Relaxed structures: ZrNiSn

In ZrNiSn, every Zr atom was replaced by Ti or Hf. Each began in the structure of ZrNiSn, and the atoms and the lattice relaxed within its symmetry.

ZrNiSn (F-43m), relaxed in WC (GPAW):
{"group": "F-43m", "cell": {"a": 6.071}, "sites": [["Ni", "4c", 0.25, 0.25, 0.25], ["Sn", "4b", 0, 0, 0.5], ["Zr", "4a", 0, 0, 0]]}

ZrNiSn (F-43m), relaxed in BLYP (SIESTA):
{"group": "F-43m", "cell": {"a": 6.235}, "sites": [["Ni", "4c", 0.25, 0.25, 0.25], ["Sn", "4b", 0, 0, 0.5], ["Zr", "4a", 0, 0, 0]]}

TiNiSn (F-43m), relaxed in BLYP (SIESTA):
{"group": "F-43m", "cell": {"a": 6.031}, "sites": [["Ni", "4c", 0.25, 0.25, 0.25], ["Sn", "4b", 0, 0, 0.5], ["Ti", "4a", 0, 0, 0]]}

HfNiSn (F-43m), relaxed in WC (GPAW):
{"group": "F-43m", "cell": {"a": 6.047}, "sites": [["Hf", "4a", 0, 0, 0], ["Ni", "4c", 0.25, 0.25, 0.25], ["Sn", "4b", 0, 0, 0.5]]}

HfNiSn (F-43m), relaxed in BLYP (SIESTA):
{"group": "F-43m", "cell": {"a": 6.198}, "sites": [["Hf", "4a", 0, 0, 0], ["Ni", "4c", 0.25, 0.25, 0.25], ["Sn", "4b", 0, 0, 0.5]]}

TiNiSn (F-43m), held on the lattice of ZrNiSn, spin-polarized, relaxed in PBEsol (VASP):
{"group": "F-43m", "cell": {"a": 6.07}, "sites": [["Ni", "4c", 0.25, 0.25, 0.25], ["Sn", "4b", 0, 0, 0.5], ["Ti", "4a", 0, 0, 0]]}

TiNiSn (F-43m), held on the lattice of ZrNiSn, spin-polarized, relaxed in r2SCAN (VASP):
{"group": "F-43m", "cell": {"a": 6.115}, "sites": [["Ni", "4c", 0.25, 0.25, 0.25], ["Sn", "4b", 0, 0, 0.5], ["Ti", "4a", 0, 0, 0]]}

TiNiSn (F-43m), held on the lattice of ZrNiSn, spin-polarized, relaxed in BLYP (SIESTA):
{"group": "F-43m", "cell": {"a": 6.234}, "sites": [["Ni", "4c", 0.25, 0.25, 0.25], ["Sn", "4b", 0, 0, 0.5], ["Ti", "4a", 0, 0, 0]]}
